Relaxed structures: CuGe2As3

In CuGe2As3, one Ge atom in 12 (site 1 of 2) was replaced by Al or Si. All runs used one cell of 36 atoms, in which the atoms and the lattice relaxed.

CuGe2As3 (Cc), relaxed in PBEsol:
{"group": "Cc", "cell": {"a": 6.832, "b": 11.869, "c": 6.841, "beta": 109.22}, "sites": [["As", "4a", 0.3643, 0.0817, 0.1287], ["As", "4a", 0.3867, 0.2547, 0.6255], ["As", "4a", 0.3974, 0.4238, 0.1418], ["Cu", "4a", 0.0011, 0.084, 0.001], ["Ge", "4a", 0.0018, 0.2485, 0.5105], ["Ge", "4a", 0.0222, 0.4181, 0.0118]]}

CuGe2As3 (Cc), relaxed in r2SCAN+D3(BJ)-ATM:
{"group": "Cc", "cell": {"a": 6.817, "b": 11.848, "c": 6.827, "beta": 109.15}, "sites": [["As", "4a", 0.3666, 0.0817, 0.1292], ["As", "4a", 0.386, 0.254, 0.626], ["As", "4a", 0.3956, 0.4225, 0.1406], ["Cu", "4a", 0.0017, 0.0837, 0.0016], ["Ge", "4a", 0.0016, 0.2487, 0.5103], ["Ge", "4a", 0.022, 0.4178, 0.0118]]}

CuGe2As3 (Cc), relaxed in HSE06:
{"group": "Cc", "cell": {"a": 6.838, "b": 11.886, "c": 6.872, "beta": 109.25}, "sites": [["As", "4a", 0.105, 0.08, 0.3604], ["As", "4a", 0.1154, 0.2476, 0.873], ["As", "4a", 0.1301, 0.4192, 0.3696], ["Cu", "4a", 0.4989, 0.4165, 0.4983], ["Ge", "4a", 0.0001, 0.2497, 0.4905], ["Ge", "4a", 0.4769, 0.0826, 0.4888]]}

Al substituting for Ge (site 1 of 2) in CuGe2As3 (Cc), 1 in 12, relaxed in r2SCAN:
36
Lattice="1.1498 -5.9389 6.4632 1.1484 5.9313 6.4565 -9.1331 -0.0025 6.4512" pbc="T T T"
Cu -1.118 -0.995 3.259
As -2.168 0.907 4.134
Cu 1.151 -4.972 6.469
Ge -2.286 -2.949 6.526
Ge -5.605 -0.989 6.517
Cu -2.273 0.986 6.469
Ge 1.152 2.982 6.516
As 0.088 -3.026 7.265
As -6.916 0.975 7.281
As -0.059 0.971 7.3
As -3.345 2.917 7.277
As -3.331 -0.919 7.364
As 0.107 5.002 7.384
Al -6.845 -2.993 9.746
Cu -3.409 -1.013 9.697
Ge -3.287 -4.938 9.779
Ge 0.003 -2.993 9.754
Ge -6.744 0.961 9.763
Ge 0.154 0.952 9.777
Ge -3.423 2.938 9.761
As -4.494 -2.934 10.515
As -8.031 -0.988 10.518
As -1.204 -0.978 10.517
As -7.913 3.019 10.485
As -1.05 3.004 10.499
As -4.619 4.97 10.501
As -4.46 0.897 10.578
Cu -4.559 0.995 12.912
Ge -4.555 -2.948 12.977
Ge -7.867 -0.967 12.971
Ge -1.008 -0.976 12.997
As -5.641 2.928 13.725
As -5.597 -0.914 13.825
As -2.346 0.973 13.753
Cu -5.689 -0.994 16.161
As -6.733 0.925 17.035

Al substituting for Ge (site 1 of 2) in CuGe2As3 (Cc), 1 in 12, relaxed in PBEsol:
36
Lattice="1.1457 -5.9264 6.4471 1.1458 5.9214 6.4425 -9.1185 -0.0026 6.4384" pbc="T T T"
Cu -1.122 -1.003 3.249
As -2.157 0.885 4.132
Cu 1.145 -4.954 6.451
Ge -2.283 -2.939 6.514
Ge -5.594 -0.979 6.505
Cu -2.273 0.997 6.452
Ge 1.148 2.981 6.504
As 0.093 -3.025 7.245
As -6.92 0.979 7.263
As -0.076 0.974 7.282
As -3.335 2.911 7.261
As -3.315 -0.895 7.353
As 0.117 5.014 7.375
Al -6.837 -2.989 9.728
Ge 0.001 -2.992 9.733
Cu -3.405 -1.02 9.67
Ge -6.735 0.954 9.742
Ge -3.419 2.929 9.744
Ge -3.284 -4.933 9.754
Ge 0.153 0.944 9.755
As -4.486 -2.922 10.486
As -8.037 -0.989 10.493
As -1.217 -0.979 10.491
As -7.896 3.017 10.46
As -1.045 3.001 10.473
As -4.625 4.96 10.476
As -4.445 0.874 10.559
Ge -7.856 -0.958 12.946
Cu -4.556 1.006 12.878
Ge -4.55 -2.934 12.95
Ge -1.008 -0.964 12.969
As -2.361 0.978 13.718
As -5.626 2.92 13.694
As -5.579 -0.888 13.801
Cu -5.683 -1 16.122
As -6.712 0.905 17.005

Al substituting for Ge (site 1 of 2) in CuGe2As3 (Cc), 1 in 12, relaxed in r2SCAN+D3(BJ)-ATM:
36
Lattice="1.1447 -5.9144 6.4363 1.1429 5.9058 6.4288 -9.098 -0.0027 6.4252" pbc="T T T"
Cu -1.114 -0.996 3.246
As -2.159 0.9 4.116
Cu 1.146 -4.948 6.442
Cu -2.265 0.985 6.442
Ge -2.279 -2.936 6.5
Ge -5.583 -0.984 6.49
Ge 1.145 2.97 6.488
As 0.086 -3.011 7.234
As -3.334 2.907 7.247
As -3.318 -0.912 7.333
As -6.89 0.972 7.251
As -0.061 0.967 7.269
As 0.108 4.984 7.352
Ge -3.274 -4.919 9.738
Al -6.819 -2.982 9.706
Ge 0.001 -2.982 9.713
Cu -3.397 -1.014 9.657
Ge 0.152 0.945 9.736
Ge -6.719 0.956 9.723
Ge -3.412 2.924 9.721
As -7.884 3.004 10.442
As -4.479 -2.925 10.472
As -8.001 -0.986 10.475
As -1.202 -0.976 10.473
As -4.443 0.89 10.533
As -1.049 2.988 10.455
As -4.602 4.948 10.457
Ge -4.539 -2.935 12.924
Ge -7.837 -0.962 12.918
Ge -1.005 -0.971 12.943
Cu -4.542 0.994 12.858
As -2.339 0.969 13.696
As -5.621 2.917 13.668
As -5.575 -0.908 13.768
Cu -5.667 -0.995 16.094
As -6.708 0.918 16.964

Al substituting for Ge (site 1 of 2) in CuGe2As3 (Cc), 1 in 12, relaxed in HSE06:
36
Lattice="1.1683 -5.9595 6.458 1.1606 5.9596 6.4596 -9.1362 0.0067 6.429" pbc="T T T"
Cu -1.112 -1.006 3.259
As -2.165 0.929 4.107
Ge -2.279 -2.959 6.519
Ge -5.602 -0.984 6.503
Cu -2.265 1.002 6.46
Ge 1.162 2.995 6.522
As 0.094 -3.011 7.259
As -3.33 -0.933 7.332
As -6.895 0.987 7.269
As -0.029 0.979 7.301
As -3.348 2.957 7.276
As 0.112 5.01 7.364
Al -6.839 -2.986 9.737
Cu -3.398 -1.018 9.685
Ge -3.266 -4.95 9.771
Ge 0.025 -2.991 9.752
Ge -6.736 0.977 9.751
Ge 0.172 0.959 9.778
Ge -3.411 2.97 9.76
As -4.482 -2.957 10.505
As -8.009 -0.974 10.5
As -1.171 -0.976 10.513
As -4.453 0.926 10.54
As -7.914 3.023 10.468
As -1.038 3 10.499
As -4.591 5.003 10.494
Cu -7.966 -4.979 12.894
Ge -7.853 -0.955 12.949
Cu -4.541 1.017 12.893
Ge -4.537 -2.952 12.965
Ge -0.982 -0.97 12.989
As -2.303 0.986 13.749
As -5.635 2.971 13.709
As -5.584 -0.921 13.788
Cu -5.668 -0.99 16.145
As -6.72 0.953 16.993

Si substituting for Ge (site 1 of 2) in CuGe2As3 (Cc), 1 in 12, relaxed in r2SCAN:
36
Lattice="1.1572 -5.9408 6.4721 1.1527 5.9354 6.468 -9.0924 0.0011 6.446" pbc="T T T"
Cu -1.11 -0.995 3.236
As -2.169 0.921 4.131
Ge -2.268 -2.961 6.529
Ge -5.55 -0.976 6.547
Cu -2.258 0.991 6.467
Ge 1.152 2.974 6.549
As 0.098 -3.027 7.282
As -6.878 0.971 7.287
As -0.052 0.96 7.298
As -3.332 2.923 7.265
As -3.285 -0.927 7.373
As 0.127 5.014 7.366
Cu -3.392 -1.001 9.71
Ge -3.281 -4.966 9.775
Si -6.813 -2.972 9.752
Ge 0.02 -2.986 9.775
Ge -6.682 0.96 9.762
Ge 0.154 0.978 9.771
Ge -3.406 2.952 9.759
As -4.511 -2.931 10.482
As -7.979 -1.02 10.501
As -1.175 -0.97 10.533
As -7.864 3.008 10.502
As -1.04 3.013 10.504
As -4.599 4.961 10.537
As -4.426 0.922 10.609
Cu -7.919 -4.948 12.905
Cu -4.526 1.002 12.947
Ge -4.542 -2.951 12.981
Ge -7.813 -0.985 12.984
Ge -0.981 -0.975 13.008
As -5.559 -0.923 13.838
As -2.315 0.964 13.768
As -5.584 2.927 13.802
Cu -5.648 -0.986 16.176
As -6.659 0.986 17.025

Si substituting for Ge (site 1 of 2) in CuGe2As3 (Cc), 1 in 12, relaxed in PBEsol:
36
Lattice="1.1492 -5.9231 6.4527 1.1502 5.9235 6.4529 -9.0807 -0.0007 6.4341" pbc="T T T"
Cu -1.11 -0.997 3.227
As -2.156 0.899 4.131
Cu -2.26 0.995 6.447
Ge -2.273 -2.948 6.514
Ge -5.538 -0.973 6.532
Ge 1.141 2.975 6.537
As -3.326 2.909 7.244
As 0.096 -3.027 7.262
As -6.882 0.969 7.265
As -0.068 0.96 7.268
As -3.272 -0.904 7.367
As 0.134 5.026 7.36
Ge -3.279 -4.954 9.745
Si -6.811 -2.972 9.73
Ge 0.01 -2.982 9.749
Cu -3.392 -1.004 9.685
Ge -6.67 0.96 9.735
Ge 0.15 0.978 9.739
Ge -3.409 2.941 9.734
As -4.504 -2.912 10.459
As -7.984 -1.017 10.473
As -1.191 -0.965 10.501
As -7.849 3.008 10.483
As -1.039 3.019 10.478
As -4.609 4.947 10.51
As -4.411 0.902 10.595
Cu -7.917 -4.93 12.87
Cu -4.527 1.011 12.913
Ge -4.549 -2.933 12.954
Ge -7.804 -0.985 12.956
Ge -0.984 -0.97 12.973
As -2.33 0.965 13.725
As -5.547 -0.895 13.816
As -5.577 2.917 13.77
Cu -5.651 -0.987 16.136
As -6.646 0.967 16.994

Si substituting for Ge (site 1 of 2) in CuGe2As3 (Cc), 1 in 12, relaxed in r2SCAN+D3(BJ)-ATM:
36
Lattice="1.1487 -5.9129 6.4419 1.148 5.9116 6.4409 -9.0652 0 6.4218" pbc="T T T"
Cu -1.107 -0.991 3.223
As -2.161 0.911 4.116
Cu -2.251 0.988 6.44
Ge -2.268 -2.94 6.499
Ge -5.527 -0.978 6.519
Ge 1.141 2.967 6.522
As -3.326 2.905 7.236
As 0.09 -3.017 7.254
As -3.274 -0.916 7.345
As -6.857 0.967 7.254
As -0.054 0.955 7.259
As 0.125 5.002 7.337
Ge -3.272 -4.939 9.729
Si -6.798 -2.967 9.711
Ge 0.01 -2.979 9.729
Cu -3.383 -0.997 9.671
Ge -6.662 0.963 9.719
Ge 0.148 0.982 9.725
Ge -3.4 2.934 9.715
As -4.5 -2.91 10.444
As -7.958 -1.013 10.455
As -1.174 -0.966 10.483
As -7.845 3 10.468
As -1.043 3.009 10.464
As -4.588 4.938 10.492
As -4.413 0.914 10.567
Cu -7.899 -4.924 12.852
Ge -4.539 -2.927 12.927
Ge -7.791 -0.988 12.931
Ge -0.981 -0.973 12.95
Cu -4.515 1.003 12.894
As -2.312 0.963 13.703
As -5.574 2.914 13.746
As -5.546 -0.909 13.782
Cu -5.636 -0.982 16.11
As -6.644 0.977 16.956
